Crystal record: Cu2CoCrO4 (C2/m)

The starting structure is that of Li2CrFeO4 (C2/m), with Fe replaced by Co, and Li replaced by Cu.

VASP relaxed the atoms and the lattice in PBE+U, with PBE PAW potentials (O, Cr_pv, Co, Cu), a 520 eV cutoff, Gaussian smearing of 0.05 eV, U = 3.7 eV on Cr d, U = 3.32 eV on Co d and 8×5×8 k-points along the computed cell's own vectors. r2SCAN was run once at that geometry, with no U, from the same starting spins. Its potential for Cr has the 3p shell in the core. The spins are collinear and spin–orbit coupling is left out, so no moment has an orbital part. An atom's moment is the part within a sphere round it, so the atoms' moments needn't add up to the cell's. In a test, such moments on V to Ni lay typically 0.2 to 0.4 μB from measured ordered moments. In a test, a search of spin orders like the one below ended with antiparallel spins for three in four known antiferromagnets, and with parallel ones for seven in eight ferromagnets.

Computing times, on virtual CPUs of a shared Intel Xeon server
Method | k-points | Work | Runs | Total CPU time
PBE+U (VASP) | 8×5×8 | 1 cell of 16 atoms, relaxed | 14 | 70 h
r2SCAN (VASP) | 8×5×8 | 1 cell of 16 atoms, fixed geometry | 1 | 5.5 h
A total includes any relaxation, mostly from another method's geometry, and further runs for band edges, spin states, other properties or references, whose cells and meshes can differ.

A machine-learned potential finds that the relaxed structure, once disturbed, distorts and gains about 176 meV per atom or more. The atoms moved far, or the cell changed much in shape, as it relaxed. So its bonds may not be those of the starting structure. In a metal, r2SCAN tends to overstate moments. The PBE+U formation energy is against the pure elements, each relaxed by the same method but with no U on Cr or Co. It includes the fitted corrections of Wang et al. (2021) that the Materials Project uses: −0.687 eV for each O, −1.999 eV for each Cr and −1.638 eV for each Co. In a test on known compounds, such values lay typically 0.05 eV per atom from measured enthalpies, and over 0.18 in one case of ten. It doesn't show whether the crystal is stable against other compounds.

The crystal is monoclinic, C2/m (No. 12), with a = 21.019 Å, b = 2.911 Å, c = 5.489 Å, β = 99.4°. These and the sites are of the conventional cell, and the computed one has 16 atoms.

Element | Site | Position | Spin moment in PBE+U (μB) | Spin moment in r2SCAN (μB)
O | 4i | 0.0693, 0, 0.5303 | −0.06 | 0.20
O | 4i | 0.1791, 0, 0.2162 | −0.03 | 0.17
O | 4i | 0.5725, 0, 0.0098 | −0.04 | 0.05
O | 4i | 0.3226, 0, 0.2649 | −0.04 | 0.11
Cr | 4i | 0.1247, 0, 0.8731 | 2.97 | 2.89
Co | 4i | 0.6251, 0, 0.3733 | 2.65 | 2.70
Cu | 2a | 0, 0, 0 | −0.23 | 0.03
Cu | 4i | 0.7489, 0, 0.2375 | −0.27 | 0.36
Cu | 2d | 0, 1/2, 1/2 | −0.36 | 0.49

Property | Method and value
Net spin moment of the 16-atom cell | PBE+U gives 10.00 μB, r2SCAN gives 13.74 μB
Formation energy | PBE+U gives −1.304 eV/atom
Volume | PBE+U gives 10.36 Å³ per atom

In PBE+U the state given has antiparallel spins that don't cancel, and no gap or one of under 0.1 eV. Its spins started with sizes of 4 μB on Cr, 4 μB on Co and 1 μB on Cu. The crystal was first relaxed from a start with parallel spins, and two other patterns of signs were then tried at that geometry. The first state is the one given. The nearest other had antiparallel spins that don't cancel, with a net moment of 10.53 μB for this cell, and lay 4 meV per atom of Co, Cr or Cu above it. So small a difference leaves the true order open. The same was done from low starting moments on Co, which ended 79 meV per atom higher, with up to 0.9 μB on Co. The relaxation kept the symmetry of the atoms and their starting spins. Any distortions of under 0.02 Å were then averaged out. r2SCAN reached another spin state than PBE+U did.